Relaxed structures: Ga6AlP5As2

In Ga6AlP5As2, one Ga atom in 12 (site 5 of 6) was replaced by Si, Zn or Cd. All runs used one cell of 28 atoms, in which the atoms and the lattice relaxed.

Ga6AlP5As2 (P1), relaxed in r2SCAN:
28
Lattice="6.467 1.9517 0.0018 0.0004 7.8054 0.0003 -1.1729 -3.9024 11.6319" pbc="T T T"
Ga 6.438 1.952 0.098
Ga 6.439 5.854 0.098
P 4.094 1.951 0.426
P 4.094 5.854 0.426
Al 3.502 3.903 1.645
Al 3.502 7.805 1.645
P 1.172 0.001 2.131
P 1.172 3.903 2.131
Ga 0.578 1.952 3.349
Ga 0.578 5.854 3.35
P 4.697 3.903 3.693
P 4.697 7.806 3.693
Ga 4.097 1.951 4.903
Ga 4.097 5.854 4.903
P 1.784 1.952 5.391
P 1.785 5.855 5.391
Ga 1.246 0.001 6.632
Ga 1.246 3.903 6.632
As 5.302 1.952 7.023
As 5.303 5.855 7.023
Ga 4.672 0 8.315
Ga 4.672 3.903 8.315
P 2.358 0 8.723
P 2.358 3.903 8.723
Ga 1.815 -1.951 9.961
Ga 1.815 1.952 9.961
As -0.583 -1.951 10.425
As -0.582 1.952 10.425

Ga6AlP5As2 (P1), relaxed in PBEsol:
28
Lattice="6.454 1.9486 0.0023 0.0008 7.7918 0.0005 -1.17 -3.8952 11.6051" pbc="T T T"
Ga 6.425 1.948 0.103
Ga 6.426 5.844 0.104
P 4.086 1.948 0.422
P 4.086 5.844 0.422
Al 3.493 3.896 1.639
Al 3.493 7.792 1.64
P 1.167 0.001 2.132
P 1.168 3.897 2.132
Ga 0.577 1.949 3.345
Ga 0.577 5.844 3.345
P 4.689 3.896 3.684
P 4.689 7.792 3.685
Ga 4.088 1.948 4.887
Ga 4.088 5.844 4.887
P 1.782 1.949 5.38
P 1.782 5.845 5.38
Ga 1.247 0.001 6.616
Ga 1.247 3.897 6.616
As 5.293 1.949 7.004
As 5.293 5.845 7.004
Ga 4.663 0.001 8.296
Ga 4.663 3.897 8.297
P 2.353 0.001 8.703
P 2.353 3.897 8.703
Ga 1.813 -1.947 9.936
Ga 1.814 1.949 9.936
As -0.58 -1.947 10.403
As -0.579 1.949 10.403

Si substituting for Ga (site 5 of 6) in Ga6AlP5As2 (P1), 1 in 12, relaxed in r2SCAN:
28
Lattice="6.4154 1.9728 0.0263 0.0047 7.8759 0.0085 -1.1253 -3.9264 11.5441" pbc="T T T"
Ga 6.378 1.968 0.123
Ga 6.376 5.913 0.1
P 4.048 1.969 0.493
P 4.042 5.919 0.457
Al 3.467 3.958 1.662
Al 3.458 7.865 1.685
P 1.122 0.006 2.15
P 1.147 3.937 2.12
Ga 0.576 1.991 3.347
Ga 0.6 5.889 3.327
P 4.632 3.989 3.743
P 4.654 7.841 3.756
Si 4.119 5.913 4.839
Ga 4.099 1.976 4.872
P 1.885 5.917 5.348
P 1.799 1.973 5.368
Ga 1.307 0.015 6.594
Ga 1.309 3.937 6.565
As 5.273 5.931 6.927
As 5.308 1.968 6.979
Ga 4.666 3.938 8.237
Ga 4.661 0.021 8.258
P 2.368 0.009 8.693
P 2.361 3.952 8.674
Ga 1.846 -1.963 9.919
Ga 1.837 1.984 9.897
As -0.552 -1.97 10.344
As -0.558 1.993 10.334

Si substituting for Ga (site 5 of 6) in Ga6AlP5As2 (P1), 1 in 12, relaxed in PBEsol:
28
Lattice="6.4149 1.9666 0.0262 0.0023 7.8589 -0.0083 -1.1165 -3.9422 11.5244" pbc="T T T"
Ga 6.375 1.96 0.129
Ga 6.375 5.897 0.091
P 4.042 5.904 0.44
P 4.048 1.96 0.491
Al 3.464 3.951 1.649
Al 3.449 7.843 1.665
P 1.146 3.92 2.106
P 1.118 -0.001 2.151
Ga 0.577 1.983 3.336
Ga 0.599 5.867 3.308
P 4.635 3.972 3.725
P 4.654 7.815 3.728
Si 4.114 5.895 4.823
Ga 4.095 1.964 4.86
P 1.883 5.892 5.324
P 1.802 1.954 5.351
Ga 1.319 3.918 6.544
Ga 1.316 0 6.579
As 5.283 5.901 6.9
As 5.316 1.945 6.958
Ga 4.664 0.004 8.241
Ga 4.672 3.914 8.212
P 2.37 3.924 8.649
P 2.374 -0.015 8.675
Ga 1.854 -1.979 9.904
Ga 1.845 1.96 9.868
As -0.544 -1.996 10.323
As -0.548 1.963 10.306

Zn substituting for Ga (site 5 of 6) in Ga6AlP5As2 (P1), 1 in 12, relaxed in r2SCAN:
28
Lattice="6.4544 1.9426 -0.0157 -0.0006 7.7724 0.0013 -1.202 -3.8841 11.677" pbc="T T T"
Ga 6.432 1.946 0.101
Ga 6.428 5.828 0.114
P 4.09 1.945 0.398
P 4.088 5.826 0.421
Al 3.504 3.876 1.66
Al 3.514 7.781 1.652
P 1.185 -0.004 2.137
P 1.171 3.888 2.154
Ga 0.549 1.933 3.364
Ga 0.553 5.838 3.385
P 4.678 3.889 3.697
P 4.673 7.766 3.698
Ga 4.082 1.942 4.876
Zn 4.058 5.829 4.877
P 1.763 1.946 5.407
P 1.76 5.827 5.415
Ga 1.22 -0.011 6.635
Ga 1.203 3.9 6.644
As 5.259 1.95 7.029
As 5.243 5.826 7.007
Ga 4.649 -0.017 8.335
Ga 4.645 3.907 8.342
P 2.328 0.006 8.738
P 2.323 3.886 8.742
Ga 1.794 -1.939 9.982
Ga 1.796 1.945 9.996
As -0.602 -1.934 10.466
As -0.604 1.941 10.472

Zn substituting for Ga (site 5 of 6) in Ga6AlP5As2 (P1), 1 in 12, relaxed in PBEsol:
28
Lattice="6.4386 1.9385 -0.017 -0.0016 7.7594 -0.0016 -1.1997 -3.8819 11.6428" pbc="T T T"
Ga 6.417 1.943 0.104
Ga 6.412 5.818 0.115
P 4.08 1.942 0.394
P 4.077 5.815 0.416
Al 3.505 7.769 1.644
Al 3.494 3.869 1.654
P 1.181 -0.006 2.138
P 1.166 3.88 2.154
Ga 0.547 1.928 3.355
Ga 0.549 5.828 3.376
P 4.666 3.886 3.692
P 4.661 7.743 3.69
Ga 4.07 1.936 4.853
Zn 4.042 5.817 4.851
P 1.76 1.94 5.391
P 1.765 5.813 5.395
Ga 1.217 -0.014 6.611
Ga 1.198 3.891 6.62
As 5.245 1.943 7.004
As 5.225 5.812 6.971
Ga 4.637 -0.021 8.306
Ga 4.632 3.899 8.312
P 2.321 0.002 8.709
P 2.315 3.875 8.712
Ga 1.791 -1.939 9.948
Ga 1.792 1.938 9.962
As -0.6 -1.935 10.436
As -0.603 1.933 10.442

Cd substituting for Ga (site 5 of 6) in Ga6AlP5As2 (P1), 1 in 12, relaxed in r2SCAN:
28
Lattice="6.4899 1.952 -0.0186 -0.0028 7.8173 -0.0006 -1.2118 -3.9091 11.7426" pbc="T T T"
Ga 6.475 1.96 0.085
Ga -0.016 3.902 0.15
P 4.118 1.963 0.348
P 4.123 5.852 0.415
Al 3.523 3.882 1.63
Al 3.538 7.842 1.596
P 1.222 -0.005 2.12
P 1.189 3.908 2.175
Ga 0.589 1.924 3.364
Ga 0.563 5.888 3.375
P 4.75 3.81 3.63
P 4.719 7.909 3.619
Ga 4.097 1.953 4.916
Cd 4.073 5.861 4.911
P 1.766 1.954 5.434
P 1.62 5.862 5.48
Ga 1.191 0.011 6.69
Ga 1.196 3.899 6.704
As 5.263 1.969 7.085
As 5.302 5.842 7.185
Ga 4.669 0.003 8.409
Ga 4.658 3.901 8.441
P 2.332 0.01 8.779
P 2.328 3.899 8.799
Ga 1.793 -1.948 10.011
Ga 1.799 1.949 10.055
As -0.602 -1.934 10.541
As -0.604 1.934 10.564

Cd substituting for Ga (site 5 of 6) in Ga6AlP5As2 (P1), 1 in 12, relaxed in PBEsol:
28
Lattice="6.4733 1.947 -0.0192 -0.0025 7.7966 -0.0003 -1.2102 -3.8983 11.7136" pbc="T T T"
Ga 6.458 1.956 0.091
Ga -0.016 3.891 0.158
P 4.107 1.959 0.343
P 4.112 5.836 0.412
Al 3.511 3.871 1.627
Al 3.528 7.822 1.592
P 1.218 -0.006 2.122
P 1.184 3.898 2.179
Ga 0.586 1.919 3.36
Ga 0.56 5.872 3.372
P 4.735 3.807 3.627
P 4.705 7.88 3.616
Ga 4.085 1.948 4.899
Cd 4.058 5.845 4.889
P 1.763 1.95 5.421
P 1.628 5.846 5.466
Ga 1.19 0.011 6.671
Ga 1.194 3.888 6.685
As 5.25 1.965 7.063
As 5.282 5.827 7.15
Ga 4.657 0.002 8.387
Ga 4.645 3.893 8.421
P 2.325 0.011 8.755
P 2.32 3.889 8.775
Ga 1.789 -1.942 9.982
Ga 1.795 1.944 10.029
As -0.6 -1.928 10.516
As -0.602 1.929 10.541
